Relaxed structures: MgPbSn2Se4

Shear strain was applied to MgPbSn2Se4 between [100] and [010]. The strain is the decrease of the right angle between them, in hundredths of a radian. Indices refer to the conventional cell of the ordered crystal (P2/m). On the hexagonal axes of the simpler crystal in which Mg and Pb aren't told apart, [010] is of the type <11-20>. Only the atoms relaxed in the strained cells.

MgPbSn2Se4 (P2/m), relaxed in r2SCAN (VASP):
{"group": "P2/m", "cell": {"a": 7.268, "b": 4.196, "c": 7.325, "beta": 109.15}, "sites": [["Mg", "1f", 0, 0.5, 0.5], ["Pb", "1a", 0, 0, 0], ["Se", "2m", 0.234, 0, 0.7283], ["Se", "2n", 0.2447, 0.5, 0.2665], ["Sn", "1e", 0.5, 0.5, 0], ["Sn", "1g", 0.5, 0, 0.5]]}

MgPbSn2Se4 (P2/m), relaxed in PBEsol (VASP):
{"group": "P2/m", "cell": {"a": 7.181, "b": 4.165, "c": 7.252, "beta": 109.29}, "sites": [["Mg", "1f", 0, 0.5, 0.5], ["Pb", "1a", 0, 0, 0], ["Se", "2m", 0.2354, 0, 0.7294], ["Se", "2n", 0.246, 0.5, 0.2657], ["Sn", "1e", 0.5, 0.5, 0], ["Sn", "1g", 0.5, 0, 0.5]]}

MgPbSn2Se4 (P2/m), relaxed in SG4 (VASP):
{"group": "P2/m", "cell": {"a": 7.15, "b": 4.151, "c": 7.235, "beta": 109.29}, "sites": [["Mg", "1f", 0, 0.5, 0.5], ["Pb", "1a", 0, 0, 0], ["Se", "2m", 0.2356, 0, 0.7291], ["Se", "2n", 0.2464, 0.5, 0.2661], ["Sn", "1e", 0.5, 0.5, 0], ["Sn", "1g", 0.5, 0, 0.5]]}

MgPbSn2Se4 (P2/m), relaxed in HSE06 (VASP):
{"group": "P2/m", "cell": {"a": 7.265, "b": 4.204, "c": 7.304, "beta": 109.36}, "sites": [["Mg", "1f", 0, 0.5, 0.5], ["Pb", "1a", 0, 0, 0], ["Se", "2m", 0.2345, 0, 0.7296], ["Se", "2n", 0.2446, 0.5, 0.2659], ["Sn", "1e", 0.5, 0.5, 0], ["Sn", "1g", 0.5, 0, 0.5]]}

MgPbSn2Se4 (P2/m), relaxed in LDA (SIESTA):
{"group": "P2/m", "cell": {"a": 7.172, "b": 4.16, "c": 7.239, "beta": 109.29}, "sites": [["Mg", "1f", 0, 0.5, 0.5], ["Pb", "1a", 0, 0, 0], ["Se", "2m", 0.2342, 0, 0.7287], ["Se", "2n", 0.245, 0.5, 0.2657], ["Sn", "1e", 0.5, 0.5, 0], ["Sn", "1g", 0.5, 0, 0.5]]}

MgPbSn2Se4 (P2/m), +1.8% shear strain between [100] and [010], relaxed in r2SCAN (VASP):
{"group": "P-1", "cell": {"a": 4.198, "b": 7.269, "c": 7.324, "alpha": 70.83, "beta": 89.66, "gamma": 88.97}, "sites": [["Mg", "1f", 0.5, 0, 0.5], ["Pb", "1a", 0, 0, 0], ["Se", "2i", 0.0028, 0.2341, 0.2716], ["Se", "2i", 0.4997, 0.2447, 0.7336], ["Sn", "1e", 0.5, 0.5, 0], ["Sn", "1g", 0, 0.5, 0.5]]}

MgPbSn2Se4 (P2/m), +1.8% shear strain between [100] and [010], relaxed in PBEsol (VASP):
{"group": "P-1", "cell": {"a": 4.166, "b": 7.182, "c": 7.251, "alpha": 70.71, "beta": 89.66, "gamma": 88.97}, "sites": [["Mg", "1f", 0.5, 0, 0.5], ["Pb", "1a", 0, 0, 0], ["Se", "2i", 0.0025, 0.2355, 0.2706], ["Se", "2i", 0.4998, 0.246, 0.7344], ["Sn", "1e", 0.5, 0.5, 0], ["Sn", "1g", 0, 0.5, 0.5]]}

MgPbSn2Se4 (P2/m), +1.8% shear strain between [100] and [010], relaxed in SG4 (VASP):
{"group": "P-1", "cell": {"a": 4.151, "b": 7.151, "c": 7.235, "alpha": 70.71, "beta": 89.66, "gamma": 88.97}, "sites": [["Mg", "1f", 0.5, 0, 0.5], ["Pb", "1a", 0, 0, 0], ["Se", "2i", 0.0024, 0.2356, 0.2709], ["Se", "2i", 0.4998, 0.2464, 0.7339], ["Sn", "1e", 0.5, 0.5, 0], ["Sn", "1g", 0, 0.5, 0.5]]}

MgPbSn2Se4 (P2/m), +1.8% shear strain between [100] and [010], relaxed in HSE06 (VASP):
{"group": "P-1", "cell": {"a": 4.209, "b": 7.265, "c": 7.301, "alpha": 70.59, "beta": 89.66, "gamma": 88.97}, "sites": [["Mg", "1f", 0.5, 0, 0.5], ["Pb", "1a", 0, 0, 0], ["Se", "2i", 0.0031, 0.2345, 0.2706], ["Se", "2i", 0.4999, 0.7556, 0.2663], ["Sn", "1e", 0.5, 0.5, 0], ["Sn", "1g", 0, 0.5, 0.5]]}

MgPbSn2Se4 (P2/m), +1.8% shear strain between [100] and [010], relaxed in LDA (SIESTA):
{"group": "P-1", "cell": {"a": 4.16, "b": 7.172, "c": 7.239, "alpha": 70.71, "beta": 89.66, "gamma": 88.97}, "sites": [["Mg", "1f", 0.5, 0, 0.5], ["Pb", "1a", 0, 0, 0], ["Se", "2i", 0.0022, 0.2342, 0.2713], ["Se", "2i", 0.4998, 0.2449, 0.7343], ["Sn", "1e", 0.5, 0.5, 0], ["Sn", "1g", 0, 0.5, 0.5]]}

MgPbSn2Se4 (P2/m), +3.6% shear strain between [100] and [010], relaxed in r2SCAN (VASP):
{"group": "P-1", "cell": {"a": 4.198, "b": 7.27, "c": 7.324, "alpha": 70.82, "beta": 89.32, "gamma": 87.94}, "sites": [["Mg", "1f", 0.5, 0, 0.5], ["Pb", "1a", 0, 0, 0], ["Se", "2i", 0.0056, 0.2342, 0.2716], ["Se", "2i", 0.4994, 0.2447, 0.7336], ["Sn", "1e", 0.5, 0.5, 0], ["Sn", "1g", 0, 0.5, 0.5]]}

MgPbSn2Se4 (P2/m), +3.6% shear strain between [100] and [010], relaxed in PBEsol (VASP):
{"group": "P-1", "cell": {"a": 4.166, "b": 7.183, "c": 7.251, "alpha": 70.7, "beta": 89.32, "gamma": 87.94}, "sites": [["Mg", "1f", 0.5, 0, 0.5], ["Pb", "1a", 0, 0, 0], ["Se", "2i", 0.005, 0.2356, 0.2705], ["Se", "2i", 0.4996, 0.246, 0.7344], ["Sn", "1e", 0.5, 0.5, 0], ["Sn", "1g", 0, 0.5, 0.5]]}

MgPbSn2Se4 (P2/m), +3.6% shear strain between [100] and [010], relaxed in SG4 (VASP):
{"group": "P-1", "cell": {"a": 4.151, "b": 7.152, "c": 7.235, "alpha": 70.71, "beta": 89.32, "gamma": 87.94}, "sites": [["Mg", "1f", 0.5, 0, 0.5], ["Pb", "1a", 0, 0, 0], ["Se", "2i", 0.0047, 0.2357, 0.2708], ["Se", "2i", 0.4998, 0.2464, 0.7339], ["Sn", "1e", 0.5, 0.5, 0], ["Sn", "1g", 0, 0.5, 0.5]]}

MgPbSn2Se4 (P2/m), +3.6% shear strain between [100] and [010], relaxed in HSE06 (VASP):
{"group": "P-1", "cell": {"a": 4.209, "b": 7.265, "c": 7.301, "alpha": 70.59, "beta": 89.31, "gamma": 87.94}, "sites": [["Mg", "1f", 0.5, 0, 0.5], ["Pb", "1a", 0, 0, 0], ["Se", "2i", 0.0059, 0.2346, 0.2709], ["Se", "2i", 0.4996, 0.2449, 0.7341], ["Sn", "1e", 0.5, 0.5, 0], ["Sn", "1g", 0, 0.5, 0.5]]}

MgPbSn2Se4 (P2/m), +3.6% shear strain between [100] and [010], relaxed in LDA (SIESTA):
{"group": "P-1", "cell": {"a": 4.16, "b": 7.173, "c": 7.239, "alpha": 70.71, "beta": 89.32, "gamma": 87.94}, "sites": [["Mg", "1f", 0.5, 0, 0.5], ["Pb", "1a", 0, 0, 0], ["Se", "2i", 0.0045, 0.2343, 0.2712], ["Se", "2i", 0.4996, 0.2449, 0.7343], ["Sn", "1e", 0.5, 0.5, 0], ["Sn", "1g", 0, 0.5, 0.5]]}

MgPbSn2Se4 (P2/m), +5.4% shear strain between [100] and [010], relaxed in r2SCAN (VASP):
{"group": "P-1", "cell": {"a": 4.199, "b": 7.271, "c": 7.324, "alpha": 70.82, "beta": 88.98, "gamma": 86.91}, "sites": [["Mg", "1f", 0.5, 0, 0.5], ["Pb", "1a", 0, 0, 0], ["Se", "2i", 0.0084, 0.2345, 0.2713], ["Se", "2i", 0.4991, 0.2447, 0.7336], ["Sn", "1e", 0.5, 0.5, 0], ["Sn", "1g", 0, 0.5, 0.5]]}

MgPbSn2Se4 (P2/m), +5.4% shear strain between [100] and [010], relaxed in PBEsol (VASP):
{"group": "P-1", "cell": {"a": 4.167, "b": 7.184, "c": 7.252, "alpha": 70.7, "beta": 88.98, "gamma": 86.91}, "sites": [["Mg", "1f", 0.5, 0, 0.5], ["Pb", "1a", 0, 0, 0], ["Se", "2i", 0.0076, 0.2358, 0.2703], ["Se", "2i", 0.4995, 0.2459, 0.7343], ["Sn", "1e", 0.5, 0.5, 0], ["Sn", "1g", 0, 0.5, 0.5]]}

MgPbSn2Se4 (P2/m), +5.4% shear strain between [100] and [010], relaxed in SG4 (VASP):
{"group": "P-1", "cell": {"a": 4.152, "b": 7.153, "c": 7.235, "alpha": 70.7, "beta": 88.98, "gamma": 86.91}, "sites": [["Mg", "1f", 0.5, 0, 0.5], ["Pb", "1a", 0, 0, 0], ["Se", "2i", 0.0071, 0.236, 0.2706], ["Se", "2i", 0.4997, 0.2463, 0.7339], ["Sn", "1e", 0.5, 0.5, 0], ["Sn", "1g", 0, 0.5, 0.5]]}

MgPbSn2Se4 (P2/m), +5.4% shear strain between [100] and [010], relaxed in HSE06 (VASP):
{"group": "P-1", "cell": {"a": 4.21, "b": 7.267, "c": 7.302, "alpha": 70.58, "beta": 88.97, "gamma": 86.91}, "sites": [["Mg", "1f", 0.5, 0, 0.5], ["Pb", "1a", 0, 0, 0], ["Se", "2i", 0.0089, 0.2349, 0.2707], ["Se", "2i", 0.4994, 0.2448, 0.734], ["Sn", "1e", 0.5, 0.5, 0], ["Sn", "1g", 0, 0.5, 0.5]]}

MgPbSn2Se4 (P2/m), +5.4% shear strain between [100] and [010], relaxed in LDA (SIESTA):
{"group": "P-1", "cell": {"a": 4.161, "b": 7.174, "c": 7.239, "alpha": 70.71, "beta": 88.98, "gamma": 86.91}, "sites": [["Mg", "1f", 0.5, 0, 0.5], ["Pb", "1a", 0, 0, 0], ["Se", "2i", 0.0067, 0.2345, 0.271], ["Se", "2i", 0.4995, 0.2448, 0.7343], ["Sn", "1e", 0.5, 0.5, 0], ["Sn", "1g", 0, 0.5, 0.5]]}
